Relaxed structures: RbSeS2

In RbSeS2, a fraction x of the Se atoms was replaced by Te. Every composition used one cell of 8 atoms with 2 of these sites, and the atoms and the lattice relaxed.

RbSeS2 (P1), relaxed in r2SCAN (our DFT code) (doubtful: it relaxed to a cell whose proportions differ from the given one's by over 8%):
8
Lattice="6.2421 0.0323 -0.13 2.6301 6.2431 -0.1123 1.8317 -0.4158 6.5088" pbc="T T T"
S 2.144 2.858 0.683
S 2.635 2.094 2.536
Rb 5.604 3.929 2.553
Se 7.2 0.808 3.075
S 4.608 -0.154 4.668
Se 5.423 1.755 5.525
S 7.575 4.47 5.74
Rb 4.447 5.782 6.34

RbSeS2 (P1), relaxed in optB88-vdW (CP2K):
8
Lattice="6.0667 -0.0242 -0.0135 2.5007 5.8819 -0.0474 1.9083 -0.3957 6.7096" pbc="T T T"
Rb 6.058 0.107 0.057
S 2.109 2.761 0.882
S 2.75 1.624 2.555
Rb 5.295 3.812 2.628
Se 6.864 0.665 3.42
S 4.55 -0.215 4.85
Se 5.455 1.812 5.702
S 7.518 4.019 5.968

Rb2TeSeS4 (P1), relaxed in r2SCAN (our DFT code):
8
Lattice="6.1926 -0.2522 0.0311 2.3284 5.8268 -0.112 2.0047 -0.5677 6.9454" pbc="T T T"
Rb 6.262 -0.168 0.142
S 2.071 2.742 1.075
Rb 5.231 3.626 2.56
S 2.639 1.512 2.657
Se 6.97 0.371 3.579
S 6.898 5.229 4.919
Te 5.791 1.647 5.842
S 7.512 3.642 6.114

Rb2TeSeS4 (P1), relaxed in LDA (SIESTA):
8
Lattice="5.7566 -0.1299 -0.0994 2.2805 5.8146 0.0072 1.7174 -0.3291 6.7565" pbc="T T T"
Rb 0.112 0.146 0.203
S 1.911 2.816 1.027
S 2.554 1.426 2.483
Rb 4.86 3.749 2.546
Se 6.336 0.543 3.423
S 4.096 -0.276 4.776
Te 5.263 1.994 5.683
S 7.017 3.935 5.984

Rb2TeSeS4 (P1), relaxed in optB88-vdW (CP2K):
8
Lattice="6.0095 -0.1869 -0.0018 2.325 5.9092 -0.0511 1.9079 -0.4647 6.9981" pbc="T T T"
Rb 6.091 -0.048 0.181
S 1.995 2.836 1.095
S 2.629 1.491 2.616
Rb 5.087 3.749 2.635
Se 6.713 0.454 3.593
S 6.702 5.432 4.973
Te 5.604 1.85 5.897
S 7.369 3.833 6.19

RbTeS2 (P1), relaxed in r2SCAN (our DFT code):
8
Lattice="6.1981 -0.3647 -0.0459 2.2218 5.8535 -0.0119 1.924 -0.4642 7.1991" pbc="T T T"
Rb 0.088 0.137 0.101
S 2.075 2.749 1.084
S 2.666 1.456 2.612
Rb 5.2 3.631 2.673
Te 6.774 0.24 3.717
S 6.685 5.27 5.206
Te 5.68 1.776 6.133
S 7.315 3.724 6.444

RbTeS2 (P1), relaxed in HSE06 (our DFT code):
8
Lattice="6.5089 -0.5325 0.0073 2.178 5.8516 0.2269 2.1009 -0.2534 7.1581" pbc="T T T"
Rb 6.579 -0.359 0.051
S 2.263 2.635 1.007
S 2.798 1.475 2.65
Rb 5.188 3.765 3.012
Te 7.128 0.237 3.753
S 6.971 5.33 5.466
Te 6.023 1.856 6.275
S 7.603 3.774 6.677

RbTeS2 (P1), relaxed in optB88-vdW (CP2K):
8
Lattice="6.0434 -0.2879 -0.1225 2.2426 5.9229 -0.0069 1.7872 -0.4042 7.2326" pbc="T T T"
Rb 6.136 -0.122 0.026
S 1.985 2.83 1.082
S 2.653 1.461 2.565
Rb 5.116 3.724 2.655
Te 6.57 0.32 3.662
S 6.478 5.437 5.185
Te 5.462 1.919 6.117
S 7.156 3.879 6.45
